Relaxed structures: Ga6Al2N5As3

One point defect at a time was put into Ga6Al2N5As3: Ga-on-As antisite (site 2 of 3); As interstitial; H interstitial. The perfect cell has 32 atoms. Its lattice was held, and the atoms relaxed.

A neutral Ga-on-As antisite (site 2 of 3) in Ga6Al2N5As3 (P1), 32-atom cell, relaxed in r2SCAN:
32
Lattice="-6.473 -1.7401 0.0039 0 -6.9602 0 0.7565 1.7401 10.544" pbc="T T T"
Ga -3.034 -6.974 0.339
Ga -3.07 -3.489 0.421
Ga -0.578 -5.216 1.137
Ga -0.575 -1.754 1.166
N -0.463 -3.458 2.313
N -0.472 -0.032 2.3
As -3.855 -6.964 2.574
As -3.835 -3.482 2.637
Al -5.272 -5.222 3.232
Al -5.281 -1.743 3.223
Ga -1.792 -3.471 3.778
Ga -1.812 -0.013 3.758
N -1.705 -5.225 4.771
N -1.716 -1.739 4.789
N -5.236 -5.224 5.12
N -5.241 -1.737 5.114
Ga 0.172 -5.225 5.503
Ga 0.168 -1.737 5.502
Al -3.305 -5.223 5.969
Al -3.314 -1.735 5.976
N -3.216 -3.471 6.987
N -3.206 -0.003 6.981
As -0.277 -5.203 7.784
As -0.29 -1.732 7.778
Ga -4.503 -6.881 8.397
Ga -4.527 -3.547 8.41
Ga -1.652 -3.476 8.439
Ga -1.613 0.015 8.481
As -4.459 -1.724 9.986
Ga -4.524 -5.219 10.134
N -1.476 -3.471 10.501
N -1.416 -0.031 10.531

A neutral Ga-on-As antisite (site 2 of 3) in Ga6Al2N5As3 (P1), 32-atom cell, relaxed in PBEsol (doubtful: it relaxed to a cell whose proportions differ from the given one's by over 8%):
32
Lattice="-6.4945 -1.7254 0.0137 0 -6.9017 0 0.743 1.7254 10.5684" pbc="T T T"
Ga -3.037 -6.915 0.319
Ga -3.078 -3.458 0.402
Ga -0.587 -5.172 1.153
Ga -0.567 -1.741 1.165
N -0.478 -3.435 2.32
N -0.488 -0.028 2.307
As -3.851 -6.906 2.574
As -3.844 -3.454 2.631
Al -5.317 -5.185 3.261
Al -5.327 -1.724 3.251
Ga -1.801 -3.443 3.795
Ga -1.818 -0.015 3.782
N -1.71 -5.18 4.789
N -1.724 -1.728 4.81
N -5.259 -5.178 5.148
N -5.265 -1.724 5.139
Ga 0.166 -5.181 5.529
Ga 0.161 -1.725 5.53
Al -3.321 -5.178 5.982
Al -3.338 -1.722 5.993
N -3.238 -3.444 7
N -3.231 -0.002 6.99
As -0.29 -5.166 7.813
As -0.299 -1.703 7.81
Ga -4.528 -6.783 8.411
Ga -4.546 -3.555 8.43
Ga -1.686 -3.442 8.455
Ga -1.675 0.02 8.504
As -4.49 -1.705 10.003
Ga -4.548 -5.18 10.197
N -1.476 -3.438 10.527
N -1.42 -0.032 10.56

A neutral As interstitial in Ga6Al2N5As3 (P1), 32-atom cell, relaxed in r2SCAN:
33
Lattice="-6.473 -1.7401 0.0039 0 -6.9602 0 0.7565 1.7401 10.544" pbc="T T T"
N -2.122 -5.244 0.339
N -2.161 -1.671 0.442
Ga -3.082 -6.982 0.637
Ga -2.93 -3.438 0.628
Ga -0.504 -5.249 1.342
Ga -0.679 -1.73 1.533
N -0.516 -3.491 2.412
N -0.425 0.024 2.399
As -3.957 -3.489 2.723
As -3.867 -6.898 2.807
Al -5.373 -5.23 3.3
Al -5.288 -1.684 3.297
Ga -1.828 -3.379 3.901
Ga -1.728 0.025 3.887
N -1.718 -5.153 4.784
N -1.812 -1.663 4.819
N -5.408 -5.286 5.133
N -5.429 -1.59 5.134
Al -3.464 -5.185 5.6
Al -3.531 -1.589 5.65
Ga 0.034 -5.158 5.669
Ga -5.711 -3.443 5.779
N -3.75 -3.411 6.247
N -3.404 -6.799 6.587
Ga -1.924 -0.3 7.723
As -0.34 -2.025 7.841
Ga -3.329 -3.418 8.048
As -0.21 -5.65 8.059
Ga -4.519 -6.459 8.187
Ga -1.269 -3.836 9.008
As -3.539 -1.322 9.334
As -5.563 -2.667 9.645
As -4.473 -4.934 10.088

A neutral As interstitial in Ga6Al2N5As3 (P1), 32-atom cell, relaxed in PBEsol:
33
Lattice="-6.4945 -1.7254 0.0137 0 -6.9017 0 0.743 1.7254 10.5684" pbc="T T T"
N -2.141 -5.227 0.358
N -2.168 -1.696 0.407
Ga -3.118 -6.963 0.629
Ga -2.977 -3.447 0.629
Ga -0.507 -5.2 1.338
Ga -0.68 -1.723 1.526
N -0.533 -3.466 2.423
N -0.436 0.02 2.402
As -3.859 -6.854 2.833
As -3.952 -3.473 2.762
Al -5.405 -5.202 3.313
Al -5.318 -1.678 3.314
Ga -1.815 -3.344 3.932
Ga -1.71 0.029 3.911
N -1.714 -5.108 4.822
N -1.796 -1.64 4.874
N -5.449 -5.252 5.155
N -5.469 -1.579 5.157
Al -3.493 -5.14 5.579
Ga 0.037 -5.125 5.701
Al -3.559 -1.573 5.654
Ga -5.769 -3.419 5.805
N -3.784 -3.385 6.251
N -3.439 -6.733 6.594
Ga -1.93 -0.327 7.666
As -0.314 -2.04 7.9
As -0.184 -5.638 8.123
Ga -3.356 -3.43 8.056
Ga -4.516 -6.317 8.222
Ga -1.296 -3.835 9.057
As -3.545 -1.323 9.31
As -5.674 -2.442 9.666
As -4.51 -4.799 10.15

A neutral H interstitial in Ga6Al2N5As3 (P1), 32-atom cell, relaxed in r2SCAN:
33
Lattice="-6.473 -1.7401 0.0039 0 -6.9602 0 0.7565 1.7401 10.544" pbc="T T T"
Ga -2.992 -7.028 0.338
Ga -3.003 -3.413 0.308
N -2.135 -5.219 0.562
Ga -0.483 -1.741 1.082
Ga -0.333 -5.221 1.235
H -2.534 -5.209 1.511
N -0.346 -3.432 2.261
N -0.373 -0.049 2.269
As -3.835 -7.002 2.584
As -3.781 -3.428 2.568
Al -5.178 -5.185 3.188
Al -5.236 -1.769 3.244
Ga -1.739 -3.458 3.707
Ga -1.761 -0.02 3.701
N -1.711 -5.227 4.701
N -1.699 -1.731 4.742
N -5.269 -5.236 5.064
N -5.281 -1.725 5.112
Ga 0.14 -5.217 5.467
Ga 0.158 -1.743 5.511
Al -3.388 -5.239 5.834
Al -3.389 -1.721 5.858
N -3.401 -3.489 6.726
N -3.258 0.012 6.938
As -0.33 -5.156 7.758
As -0.365 -1.834 7.798
Ga -1.942 -3.514 8.058
Ga -1.624 0.002 8.279
Ga -4.557 -6.938 8.398
Ga -4.562 -3.49 8.354
As -4.399 -1.754 9.907
As -4.383 -5.195 9.951
N -1.345 0.003 10.43

A neutral H interstitial in Ga6Al2N5As3 (P1), 32-atom cell, relaxed in PBEsol (doubtful: it relaxed to a cell whose proportions differ from the given one's by over 8%):
33
Lattice="-6.4945 -1.7254 0.0137 0 -6.9017 0 0.743 1.7254 10.5684" pbc="T T T"
Ga -2.98 -6.843 0.12
Ga -2.994 -3.348 0.251
N -2.162 -5.117 0.658
Ga -0.51 -1.695 1.09
Ga -0.359 -5.169 1.294
H -2.598 -5.14 1.607
N -0.352 -3.369 2.283
N -0.403 -0.052 2.302
As -3.842 -6.967 2.484
As -3.774 -3.34 2.53
Al -5.189 -5.128 3.189
Al -5.293 -1.743 3.292
Ga -1.742 -3.415 3.725
Ga -1.809 -0.024 3.715
N -1.715 -5.176 4.707
N -1.709 -1.713 4.771
N -5.257 -5.184 5.059
N -5.281 -1.732 5.154
Ga 0.17 -5.168 5.44
Ga 0.165 -1.744 5.538
Al -3.381 -5.19 5.862
Al -3.368 -1.729 5.919
N -3.425 -3.483 6.793
N -3.216 0.022 6.967
As -0.23 -5.071 7.713
As -0.47 -1.989 7.809
Ga -1.54 0.007 8.249
Ga -2.095 -3.673 8.333
Ga -4.703 -3.486 8.317
Ga -4.511 0.009 8.422
As -4.443 -1.792 9.948
As -4.494 -5.139 10.031
N -1.347 0.054 10.396
